Monoclinic SnGe2Si6C from first principles

This crystal was modelled from Ge3Si6C (Cm; itself made from Si by substitution) by replacing 33.3% of the Ge by Sn in an ordered pattern.

Method
r2SCAN: meta-GGA DFT (our DFT code), gave the structure
HSE06: hybrid DFT (our DFT code), relaxed for itself
PBEsol: plane-wave DFT (our DFT code), relaxed for itself
HISS+SOC: hybrid DFT (our DFT code), at the r2SCAN geometry

Computing times, on virtual CPUs of a shared AMD EPYC server
Method | k-points | One run
r2SCAN (our DFT code) | 8×8×8 | 3.2 min on 2 CPUs
PBEsol (our DFT code) | 8×8×8 | 3.2 min on 1 CPU
TPSS (VASP) | 8×8×8 | not given
TASK (VASP) | 8×8×8 | not given
HISS+SOC (our DFT code) | 5×5×5 | 8.2 min on 12 CPUs
HSE06 (our DFT code) | 8×8×8 | 65 s on 12 CPUs
One run is the wall time to compute the 10-atom cell from scratch, at fixed geometry with those k-points, plus any analysis of its bands, orbitals and charges, which differs between methods.

The formation energy's elemental references include diamond-cubic C. HISS is a doubly range-separated hybrid on PBE, with exact exchange only at middle range.

Structure
The crystal is monoclinic (Cm). Its primitive cell in extended XYZ format, in Å:
10
Lattice="0 -3.8217 0 -3.1025 1.9109 -5.5149 6.2616 1.9109 -5.542" pbc="T T T"
C 3.798 -1.911 -5.446
Si 0.838 -1.911 -1.062
Si -1.456 0 -4.4
Si 3.858 0 -8.965
Si 0.849 1.911 -7.785
Si 0.895 0 -4.396
Si 1.61 0 -2.167
Sn 4.502 0 -6.451
Ge 1.454 0 -9.094
Ge 1.789 -1.911 -5.526

Properties
Band gap (eV): r2SCAN gives 0.52, HSE06 gives 0.87, PBEsol gives 0.24, HISS+SOC gives 1.15
Formation energy (eV/atom): r2SCAN gives 0.189, HSE06 gives 0.205, PBEsol gives 0.191
Volume per atom (Å³): r2SCAN gives 19.77, HSE06 gives 19.70, PBEsol gives 19.64
Harmonic-mean electron mass (m_e): r2SCAN gives 0.276, HSE06 gives 0.275
Harmonic-mean hole mass (m_e): r2SCAN gives 0.20, HSE06 gives 0.21

In r2SCAN the gap is indirect; the valence edge is mainly Si p and Ge p.

Stability
At 0 K, r2SCAN finds no imaginary vibration at the zone centre. In r2SCAN it is unstable against its elements.